ZrTiPt2Si2 (P-4m2)

The starting structure is that of TiPtSi (F-43m), with 1/2 of the Ti replaced by Zr in one ordered arrangement.

Method
The geometry is from r2SCAN (VASP, 450 eV cutoff) under symmetry constraints. Single-point runs followed with the hybrid HSE06 (Quantum ESPRESSO). Values from PBEsol (Quantum ESPRESSO) and the machine-learned potential PET-OMAD-S follow a separate relaxation.

Computing times, on virtual CPUs of a shared Intel Xeon server
Method | k-points | One run
r2SCAN (VASP) | 6×6×4 | not given
PBEsol (Quantum ESPRESSO) | 6×6×4 | 1.9 min on 2 CPUs
LAK (VASP) | 6×6×4 | not given
LMBJ (VASP) | 6×6×4 | not given
HSE06 (Quantum ESPRESSO) | 3×3×3 | 3.1 min on 8 CPUs
sX-LDA (VASP) | 4×4×3 | not given
PET-OMAD-S | n/a | under 1 s on 1 CPU
PBEsol+DMFT (w2dynamics) | 10×10×8 | not given
One run is the wall time to compute the 6-atom cell from scratch, at fixed geometry with those k-points, plus any analysis of its bands, orbitals and charges, which differs between methods. Semilocal runs correct the energies, forces and stresses of sX-LDA (VASP) for a coarse k-mesh, and a single run's time leaves them out. DMFT's k-points and times are for primitive cells, which can have fewer atoms, and one run covers its bands and all the iterations of its loop.

The HSE06 k-mesh misses a band edge, which was reached by a step of 0.35 eV along the r2SCAN bands. Spin-orbit coupling is left out of the properties listed below, though the crystal holds Pt.

Structure
Tetragonal, P-4m2 (No. 115), with a = 4.236 Å, c = 5.996 Å
Si 1a (0, 0, 0), 1c (1/2, 1/2, 1/2)
Ti 1b (1/2, 1/2, 0)
Zr 1d (0, 0, 1/2)
Pt 2g (1/2, 0, 0.237)

Properties
Property | r2SCAN | HSE06 | PBEsol | PET-OMAD-S
Band gap (eV) | 1.21 | 1.64 | 1.00 | n/a
Formation energy (eV/atom) | −1.092 | n/a | −1.008 | −1.010
Volume per atom (Å³) | 17.93 | n/a | 17.62 | 17.65
Bulk modulus (GPa) | n/a | n/a | 173 | 170
Harmonic-mean electron mass (m_e) | 0.547 | n/a | 0.505 | n/a
Harmonic-mean hole mass (m_e) | 0.57 | n/a | 0.61 | n/a
Shear modulus (GPa) | n/a | n/a | 70 | 65
Debye temperature from elasticity (K) | n/a | n/a | 355 | 342

In r2SCAN the gap is indirect; the valence edge is mainly Ti d, Pt p and Zr d; the conduction edge is mainly Ti d. Dynamical mean-field theory (PBEsol+DMFT in w2dynamics; U = 3.7 eV and J = 0.57 eV on Ti d) describes the paramagnet at 600 K. Such results depend on U and J, and a gap is typically 0.6 eV off. The paramagnet is an insulator, whose states are 28% Ti d just below the gap and 60% just above. It has a gap of about 1.0 eV and no large unscreened d moment.

Stability
At 0 K, r2SCAN finds no imaginary vibration at the zone centre.